Relaxed structures: GeSi2N4

In GeSi2N4, one Ge atom in 4 (site 1 of 2) was replaced by Al or In. All runs used one cell of 28 atoms, in which the atoms and the lattice relaxed.

Al substituting for Ge (site 1 of 2) in GeSi2N4 (Pm), 1 in 4, spin-polarized, relaxed in PBE (VASP):
28
Lattice="0 5.9605 0 3.91 0 6.7246 3.9613 -2.9802 -6.7543" pbc="T T T"
N 2.875 -1.49 -4.499
N 2.87 1.49 -4.5
Si 3.717 -0.003 -4.02
Si 3.717 2.984 -4.02
N 3.954 0.01 -2.279
N 3.954 2.97 -2.279
N 6.375 -1.49 -2.01
N 6.385 1.49 -2.006
Si 5.552 0.003 -1.569
Si 5.552 2.977 -1.569
Si 2.58 -0.013 -1.205
Si 2.58 2.994 -1.205
N 2.571 1.49 -0.303
N 2.569 4.47 -0.316
N 5.41 0 0.196
N 5.41 2.981 0.196
Si 5.385 -1.49 1.164
Si 5.389 1.49 1.151
Ge 2.199 1.49 1.523
Al 2.241 4.47 1.505
N 1.311 -0.006 2.014
N 1.311 2.986 2.014
N 3.963 1.49 2.191
N 3.979 4.47 2.191
Ge 4.142 1.49 4.039
Ge 4.148 4.47 4.022
N 5.03 0.003 4.579
N 5.03 2.978 4.579

In substituting for Ge (site 1 of 2) in GeSi2N4 (Pm), 1 in 4, spin-polarized, relaxed in PBE (VASP):
28
Lattice="0 6.0291 0 3.9338 0 6.7449 4.0584 -3.0145 -6.8172" pbc="T T T"
N 2.915 -1.507 -4.491
N 2.908 1.507 -4.53
Si 3.753 -0.013 -4.055
Si 3.753 3.028 -4.055
N 4.051 0.056 -2.328
N 4.051 2.958 -2.328
N 6.515 1.507 -2.05
N 6.476 -1.507 -2.034
Si 5.655 0.009 -1.599
Si 5.655 3.006 -1.599
Si 2.659 0.017 -1.277
Si 2.659 2.997 -1.277
N 2.706 4.522 -0.51
N 2.657 1.507 -0.331
N 5.493 0 0.178
N 5.493 3.014 0.178
Si 5.432 1.507 1.143
Si 5.497 -1.507 1.15
Ge 2.194 1.507 1.485
In 2.276 4.522 1.515
N 1.2 0.115 1.998
N 1.2 2.9 1.998
N 3.973 1.507 2.178
N 4.183 4.522 2.265
Ge 4.153 1.507 4.044
Ge 4.234 4.522 4.097
N 5.076 0.033 4.611
N 5.076 2.982 4.611
